Crystal record: Sr2Ir3Rh (R-3m)

The starting structure is a calculated one from the Alexandria database (agm005844179).

How was it computed?
Our DFT code relaxed the cell in PBEsol, with our DFT code's soft PAW datasets, plane waves to 420 eV, Gaussian smearing of 0.1 eV. A copy was also relaxed with the machine-learned potential PET-OMat-S.

Computing times, on virtual CPUs of a shared AMD EPYC server
Method | k-points | One run
PBEsol (our DFT code) | 9×9×9 | 40 s on 1 CPU
r2SCAN (our DFT code) | 9×9×9 | 68 s on 1 CPU
HSE06 (our DFT code) | 7×7×7 | 39 s on 6 CPUs
HISS (our DFT code) | 7×7×7 | 35 s on 6 CPUs
PET-OMat-S | n/a | under 1 s on 1 CPU
One run is the wall time to compute the 6-atom cell from scratch, at fixed geometry with those k-points, plus any analysis of its bands, orbitals and charges, which differs between methods.

The plasma energy is the unscreened one, from the bands' slopes on the Fermi surface, which was sampled on a fine grid of its own, and not on the k-mesh. It is not the plasmon's energy, which is shifted by transitions between bands. Among metals that have been measured, Drude fits to optical data mostly come within 10% of such values for simple and noble metals. They are up to about 40% lower for transition metals and their compounds, and lower still for strongly correlated ones. The mean over directions is a root mean square. Spin-orbit coupling can matter with Ir: in tests on metals with 5d elements, it lowered the plasma energy by 5% typically and 17% at most. The product ρλ of resistivity and mean free path follows from the Fermi surface alone, which was sampled on a fine grid of its own, and not on the k-mesh. It assumes one mean free path λ for all electrons, and gives neither ρ nor λ by itself. The smaller it is, the less resistivity a thin film's or wire's surfaces add. As a guide to real films it is rough: among metals that have been measured, fits to resistivity against thickness match it for some, and are larger for most, at times tenfold. The mean over directions is a harmonic one. Spin-orbit coupling can matter with Ir: in tests on W and Pt, it raised ρλ by 10 to 25%.

What does the calculation predict?
Property | Method and value
Formation energy (eV/atom) | PBEsol gives −0.227, PET-OMat-S gives −0.257
Volume per atom (Å³) | PBEsol gives 18.54, PET-OMat-S gives 19.42
Drude plasma energy (mean over directions), in eV | PBEsol gives 3.59
Resistivity times mean free path, ρλ (mean over directions), in 10⁻¹⁶ Ω m² | PBEsol gives 13.4

It has no band gap in PBEsol, and the states at the Fermi level are mainly Ir d. It has none in HSE06 or HISS either.

What is known of its stability?
At 0 K, PBEsol finds an imaginary vibration in a supercell of 48 atoms, which may only come from too few k-points, though PBEsol in the program VASP finds no imaginary vibration at the zone centre.

Where are the atoms?
The crystal is trigonal (R-3m). Its primitive cell in JSON:
{"lattice_angstrom": [[2.6736, 1.5436, 4.4932], [-2.6736, 1.5436, 4.4932], [0.0, -3.0872, 4.4932]], "species": ["Sr", "Sr", "Rh", "Ir", "Ir", "Ir"], "fractional": [[0.3752, 0.3752, 0.3752], [0.6248, 0.6248, 0.6248], [0.0, 0.0, 0.0], [0.0, 0.0, 0.5], [0.5, 0.0, 0.0], [0.0, 0.5, 0.0]]}